Computed properties of Al3Ge (Fm-3m)

Al3Ge was built from Ga3Ge (Fm-3m) by replacing Ga by Al.

The geometry is from r2SCAN (our DFT code, 500 eV cutoff) under symmetry constraints. Values from the hybrid HSE06 (our DFT code), PBEsol (our DFT code) and the machine-learned potential PET-OMat-S follow a separate relaxation.

Computing times, on virtual CPUs of a shared AMD EPYC server
Method | k-points | One run
r2SCAN (our DFT code) | 9×9×9 | 12 s on 1 CPU
r2SCAN (GPAW) | 9×9×9 | not given
PBEsol (our DFT code) | 9×9×9 | 11 s on 1 CPU
r2SCAN+rVV10 (our DFT code) | 9×9×9 | 11 s on 1 CPU
SCAN+rVV10 (VASP) | 9×9×9 | not given
HSE06 (our DFT code) | 7×7×7 | 22 s on 2 CPUs
HSE03 (our DFT code) | 7×7×7 | 23 s on 2 CPUs
PET-OMat-S | n/a | 1.5 s on 1 CPU
One run is the wall time to compute the 4-atom cell from scratch, at fixed geometry with those k-points, plus any analysis of its bands, orbitals and charges, which differs between methods.

A machine-learned potential finds that this structure, once disturbed, distorts and gains at least 69 meV per atom. The Fermi velocity is from interpolated bands, which at times puts it 10 to 20% too low. HSE06 tends to make a metal's bands too wide and its moments too large, so a GGA is often nearer to measurement. The density of states is a broadened average over interpolated bands, and can be 20% or more from the value at the Fermi level itself. A review of the runs doubts the density of states and mean Fermi velocity, as the k-mesh, or the interpolation on it, may be too coarse.

The crystal is cubic (Fm-3m). Its primitive cell in extended XYZ format, in Å:
4
Lattice="0 3.2321 3.2321 3.2321 0 3.2321 3.2321 3.2321 0" pbc="T T T"
Al 0 0 0
Al 1.616 1.616 1.616
Al 4.848 4.848 4.848
Ge 3.232 3.232 3.232

Property | r2SCAN | HSE06 | PBEsol | PET-OMat-S
Formation energy (eV/atom) | 0.247 | 0.221 | 0.136 | 0.168
Volume per atom (Å³) | 16.88 | 17.35 | 17.14 | 17.60
Density of states at E_F (states/eV per atom) | 0.35 | 0.37 | 0.38 | n/a
Highest phonon at Γ (cm⁻¹) | n/a | 232 | 238 | 229
Mean Fermi velocity (10⁵ m/s) | 13.6 | 12.0 | 12.5 | n/a

It has no band gap in r2SCAN. It has none in HSE06 or HSE03 either. With 12×12×12 k-points in place of 9×9×9, r2SCAN gives a density of states at E_F of 0.41 states/eV per atom.

At 0 K, PBEsol finds it unstable against strain. In r2SCAN it is unstable against its elements.